Relaxed structures from a DFT study of Mn on Al's site in AlN (P63mc); neutral

They can include metastable forms, forms that only their symmetry keeps from distorting, and reference structures, such as a clean host or a free molecule. Many lattices were held, and may come from another functional.

A supercell with the defect (35 Al, 1 Mn and 36 N atoms, net moment 4 μB), relaxed in r2SCAN:
72
Lattice="9.3154 0 0 4.6577 8.0673 0 0 0 9.952" pbc="T T T"
Al 3.118 1.795 0.012
Al 6.197 1.795 0.012
Al 4.658 4.482 0.006
Al 7.755 4.492 0.012
Al 10.876 4.492 0.012
Al 6.215 7.159 0.012
Al 9.316 7.171 0.002
Al 12.416 7.159 0.012
N 3.107 1.793 1.912
N 6.204 1.793 1.912
N 9.313 1.79 1.917
N 4.655 4.48 1.906
N 7.757 4.482 1.912
N 10.869 4.482 1.912
N 6.208 7.164 1.912
N 9.313 7.169 1.906
N 12.418 7.164 1.912
Al 1.57 0.886 2.493
Al 4.657 0.894 2.498
Al 7.745 0.886 2.493
Al 3.107 3.587 2.498
Al 6.208 3.587 2.498
Al 9.315 3.606 2.493
Al 4.657 6.272 2.498
Al 7.765 6.275 2.498
Al 10.866 6.275 2.498
N 1.55 0.901 4.394
N 4.66 0.897 4.395
N 7.77 0.901 4.394
N 3.109 3.588 4.395
N 6.211 3.588 4.395
N 9.318 3.582 4.394
N 4.66 6.275 4.395
N 7.767 6.278 4.395
N 10.869 6.278 4.395
Al 3.107 1.795 4.982
Al 6.209 1.795 4.983
Al 9.315 1.793 5
Al 4.658 4.482 4.987
Al 7.761 4.483 4.983
Al 10.871 4.483 4.983
Al 6.21 7.169 4.983
Al 9.316 7.171 4.989
Al 12.421 7.169 4.983
N 3.105 1.793 6.877
N 6.206 1.793 6.877
N 9.313 1.79 6.914
N 4.655 4.48 6.884
N 7.758 4.481 6.877
N 10.868 4.481 6.877
N 6.207 7.166 6.877
N 9.313 7.169 6.887
N 12.419 7.166 6.877
Al 1.567 0.888 7.476
Al 4.657 0.897 7.477
Al 7.748 0.888 7.476
Al 3.105 3.585 7.473
Al 6.21 3.585 7.473
Al 9.315 3.602 7.476
Al 4.657 6.275 7.473
Al 7.762 6.274 7.478
Al 10.869 6.274 7.478
N 1.639 0.85 9.363
N 7.681 0.85 9.363
N 4.66 0.901 9.372
N 3.109 3.588 9.372
N 6.211 3.589 9.372
N 9.318 3.684 9.363
N 4.66 6.275 9.372
N 7.763 6.275 9.373
N 10.873 6.275 9.373
Mn 9.315 1.792 9.949

A supercell with the defect (95 Al, 1 Mn and 96 N atoms, net moment 4 μB), relaxed in r2SCAN:
192
Lattice="12.4205 0 0 6.2102 10.7565 0 0 0 14.928" pbc="T T T"
Al 3.126 1.795 0.01
Al 6.21 1.795 0.011
Al 9.294 1.795 0.01
Al 4.66 4.483 0.009
Al 7.76 4.483 0.009
Al 10.856 4.499 0.01
Al 13.985 4.499 0.011
Al 6.21 7.168 0.009
Al 9.314 7.17 0.011
Al 12.42 7.171 0.006
Al 15.527 7.17 0.011
Al 7.772 9.841 0.01
Al 17.069 9.84 0.01
Al 10.868 9.86 0.006
Al 13.973 9.86 0.006
N 3.112 1.795 1.91
N 6.21 1.794 1.911
N 9.307 1.795 1.91
N 12.42 1.793 1.909
N 4.659 4.482 1.908
N 7.761 4.482 1.908
N 10.861 4.487 1.91
N 13.979 4.487 1.91
N 6.21 7.169 1.909
N 9.313 7.17 1.911
N 12.42 7.17 1.908
N 15.527 7.17 1.911
N 7.764 9.852 1.909
N 10.867 9.86 1.908
N 13.973 9.86 1.908
N 17.076 9.852 1.91
Al 1.573 0.885 2.485
Al 4.662 0.896 2.499
Al 7.759 0.896 2.499
Al 10.848 0.885 2.485
Al 3.108 3.587 2.498
Al 6.21 3.586 2.498
Al 9.313 3.587 2.498
Al 12.42 3.609 2.485
Al 4.659 6.274 2.498
Al 7.762 6.274 2.498
Al 10.867 6.279 2.499
Al 13.974 6.279 2.499
Al 6.21 8.961 2.498
Al 9.318 8.961 2.498
Al 12.42 8.964 2.495
Al 15.523 8.961 2.498
N 1.55 0.898 4.384
N 4.658 0.896 4.397
N 7.763 0.896 4.397
N 10.871 0.898 4.385
N 3.106 3.586 4.397
N 6.211 3.586 4.397
N 9.315 3.586 4.397
N 12.421 3.583 4.385
N 4.658 6.275 4.397
N 7.763 6.275 4.397
N 10.869 6.275 4.397
N 13.973 6.275 4.397
N 6.211 8.964 4.397
N 9.316 8.964 4.397
N 12.421 8.964 4.394
N 15.526 8.964 4.397
Al 3.104 1.793 4.983
Al 6.21 1.793 4.986
Al 9.316 1.793 4.983
Al 12.42 1.793 4.983
Al 4.658 4.482 4.986
Al 7.762 4.482 4.986
Al 10.868 4.481 4.983
Al 13.973 4.481 4.983
Al 6.21 7.17 4.986
Al 9.315 7.171 4.986
Al 12.42 7.172 4.985
Al 15.526 7.171 4.986
Al 7.762 9.86 4.983
Al 10.869 9.86 4.985
Al 13.972 9.86 4.985
Al 17.079 9.86 4.983
N 3.102 1.791 6.882
N 6.21 1.792 6.883
N 9.317 1.791 6.882
N 12.42 1.792 6.881
N 4.657 4.481 6.883
N 7.763 4.481 6.883
N 10.87 4.48 6.883
N 13.97 4.48 6.883
N 6.21 7.171 6.883
N 9.315 7.171 6.883
N 12.42 7.171 6.883
N 15.525 7.171 6.883
N 7.762 9.862 6.882
N 10.868 9.859 6.883
N 13.972 9.859 6.883
N 17.078 9.862 6.882
Al 1.551 0.897 7.477
Al 4.657 0.896 7.472
Al 7.763 0.896 7.472
Al 10.87 0.897 7.477
Al 3.105 3.585 7.471
Al 6.21 3.586 7.473
Al 9.316 3.585 7.471
Al 12.42 3.584 7.477
Al 4.658 6.275 7.473
Al 7.763 6.275 7.473
Al 10.868 6.275 7.472
Al 13.973 6.275 7.472
Al 6.21 8.964 7.471
Al 9.316 8.964 7.472
Al 12.421 8.964 7.474
Al 15.525 8.964 7.472
N 1.55 0.899 9.379
N 4.658 0.896 9.369
N 7.764 0.896 9.369
N 10.871 0.899 9.379
N 3.106 3.586 9.369
N 6.211 3.586 9.37
N 9.316 3.586 9.369
N 12.421 3.582 9.379
N 4.658 6.275 9.37
N 7.763 6.275 9.37
N 10.869 6.275 9.369
N 13.973 6.275 9.369
N 6.211 8.964 9.369
N 9.316 8.965 9.369
N 12.421 8.964 9.372
N 15.526 8.965 9.369
Al 3.107 1.794 9.96
Al 6.21 1.793 9.959
Al 9.313 1.794 9.96
Al 12.42 1.793 9.98
Al 4.658 4.482 9.96
Al 7.762 4.482 9.96
Al 10.866 4.483 9.96
Al 13.975 4.483 9.96
Al 6.21 7.171 9.96
Al 9.315 7.171 9.959
Al 12.42 7.171 9.961
Al 15.526 7.171 9.959
Al 7.763 9.858 9.96
Al 10.868 9.86 9.962
Al 13.973 9.86 9.962
Al 17.078 9.858 9.96
N 3.109 1.795 11.856
N 6.21 1.793 11.856
N 9.31 1.795 11.856
N 12.42 1.792 11.898
N 4.658 4.482 11.858
N 7.762 4.482 11.858
N 10.863 4.484 11.856
N 13.977 4.484 11.856
N 6.21 7.17 11.858
N 9.314 7.17 11.856
N 12.42 7.17 11.86
N 15.526 7.17 11.856
N 7.763 9.854 11.856
N 10.867 9.86 11.86
N 13.973 9.86 11.86
N 17.077 9.854 11.856
Al 3.107 3.586 12.449
Al 6.21 3.585 12.448
Al 9.314 3.586 12.449
Al 4.658 6.275 12.448
Al 7.763 6.275 12.448
Al 6.21 8.962 12.449
Al 1.57 0.886 12.453
Al 4.661 0.897 12.451
Al 7.76 0.897 12.451
Al 10.851 0.886 12.453
Al 12.421 3.605 12.453
Al 10.866 6.277 12.451
Al 13.975 6.277 12.451
Al 9.317 8.961 12.451
Al 12.421 8.964 12.451
Al 15.524 8.961 12.451
N 1.644 0.844 14.34
N 10.777 0.844 14.34
N 4.673 0.897 14.348
N 7.748 0.897 14.348
N 3.11 3.588 14.348
N 6.211 3.587 14.348
N 9.312 3.588 14.348
N 12.421 3.691 14.341
N 4.659 6.274 14.348
N 7.762 6.274 14.348
N 10.86 6.288 14.348
N 13.981 6.288 14.348
N 6.211 8.959 14.348
N 9.323 8.951 14.348
N 12.421 8.964 14.348
N 15.519 8.951 14.348
Mn 12.42 1.792 14.915

A supercell with the defect (35 Al, 1 Mn and 36 N atoms, net moment 4 μB), relaxed in HSE06 with r2SCAN's correction to the forces for the k-mesh:
72
Lattice="9.3133 0 0 4.6567 8.0656 0 0 0 9.9491" pbc="T T T"
Al 3.12 1.794 0.011
Al 6.194 1.794 0.012
Al 4.658 4.482 0.006
Al 7.755 4.493 0.011
Al 10.874 4.493 0.011
Al 6.216 7.158 0.011
Al 9.314 7.17 0.002
Al 12.411 7.156 0.012
N 3.105 1.792 1.912
N 6.202 1.792 1.912
N 9.308 1.788 1.91
N 4.654 4.479 1.906
N 7.755 4.481 1.911
N 10.867 4.48 1.911
N 6.206 7.163 1.912
N 9.311 7.167 1.905
N 12.415 7.162 1.912
Al 1.569 0.885 2.492
Al 4.656 0.893 2.497
Al 7.742 0.885 2.493
Al 3.107 3.586 2.497
Al 6.206 3.586 2.498
Al 9.313 3.604 2.492
Al 4.656 6.27 2.498
Al 7.763 6.274 2.497
Al 10.863 6.273 2.497
N 1.549 0.901 4.392
N 4.659 0.896 4.394
N 7.768 0.901 4.393
N 3.109 3.588 4.393
N 6.21 3.588 4.394
N 9.316 3.581 4.392
N 4.659 6.274 4.394
N 7.765 6.276 4.394
N 10.866 6.276 4.394
Al 3.106 1.794 4.98
Al 6.207 1.794 4.981
Al 9.313 1.792 5
Al 4.657 4.481 4.986
Al 7.759 4.481 4.981
Al 10.868 4.481 4.98
Al 6.208 7.167 4.981
Al 9.313 7.169 4.988
Al 12.418 7.167 4.981
N 3.105 1.793 6.874
N 6.204 1.792 6.876
N 9.311 1.79 6.914
N 4.655 4.479 6.882
N 7.756 4.48 6.875
N 10.867 4.48 6.875
N 6.206 7.164 6.875
N 9.311 7.167 6.885
N 12.416 7.164 6.876
Al 1.569 0.887 7.474
Al 4.656 0.897 7.474
Al 7.745 0.887 7.475
Al 3.104 3.585 7.47
Al 6.209 3.584 7.471
Al 9.314 3.603 7.474
Al 4.657 6.274 7.471
Al 7.76 6.272 7.474
Al 10.866 6.272 7.475
N 7.679 0.85 9.365
N 1.641 0.851 9.361
N 4.66 0.901 9.369
N 3.109 3.588 9.369
N 6.211 3.588 9.37
N 9.317 3.685 9.36
N 4.659 6.275 9.37
N 7.762 6.275 9.369
N 10.87 6.275 9.369
Mn 9.312 1.791 9.944

A supercell with the defect (35 Al, 1 Mn and 36 N atoms, net moment 4 μB), relaxed in PBEsol with r2SCAN's correction to the forces for the k-mesh:
72
Lattice="9.3391 0 0 4.6695 8.0879 0 0 0 9.9644" pbc="T T T"
Al 3.123 1.802 0.012
Al 6.216 1.802 0.012
Al 4.67 4.494 0.006
Al 7.774 4.5 0.012
Al 10.905 4.5 0.012
Al 6.227 7.179 0.012
Al 9.339 7.19 0.002
Al 12.451 7.179 0.012
N 3.115 1.797 1.916
N 6.219 1.797 1.916
N 9.336 1.795 1.9
N 4.667 4.491 1.91
N 7.775 4.493 1.916
N 10.897 4.493 1.916
N 6.223 7.182 1.916
N 9.336 7.187 1.91
N 12.449 7.182 1.916
Al 1.571 0.89 2.489
Al 4.669 0.896 2.5
Al 7.767 0.89 2.489
Al 3.115 3.596 2.501
Al 6.224 3.596 2.501
Al 9.339 3.612 2.489
Al 4.669 6.288 2.501
Al 7.784 6.291 2.5
Al 10.893 6.291 2.5
N 1.554 0.904 4.396
N 4.672 0.899 4.402
N 7.791 0.904 4.396
N 3.117 3.598 4.402
N 6.228 3.598 4.402
N 9.342 3.591 4.396
N 4.672 6.292 4.402
N 7.787 6.294 4.402
N 10.897 6.294 4.402
Al 3.114 1.799 4.987
Al 6.226 1.799 4.987
Al 9.339 1.798 5.003
Al 4.67 4.494 4.993
Al 7.782 4.494 4.987
Al 10.897 4.494 4.987
Al 6.226 7.188 4.987
Al 9.339 7.19 4.996
Al 12.453 7.188 4.987
N 3.111 1.796 6.888
N 6.222 1.796 6.888
N 9.336 1.795 6.919
N 4.667 4.491 6.893
N 7.778 4.491 6.888
N 10.894 4.491 6.888
N 6.223 7.185 6.888
N 9.336 7.187 6.898
N 12.45 7.185 6.888
Al 1.568 0.892 7.486
Al 4.669 0.899 7.487
Al 7.771 0.892 7.486
Al 3.112 3.594 7.481
Al 6.226 3.594 7.481
Al 9.339 3.608 7.486
Al 4.669 6.29 7.481
Al 7.781 6.29 7.487
Al 10.896 6.29 7.487
N 1.629 0.861 9.382
N 4.672 0.905 9.386
N 7.716 0.861 9.382
N 3.118 3.598 9.383
N 6.226 3.598 9.383
N 9.342 3.677 9.382
N 4.672 6.29 9.383
N 7.782 6.291 9.386
N 10.901 6.291 9.386
Mn 9.339 1.798 9.959
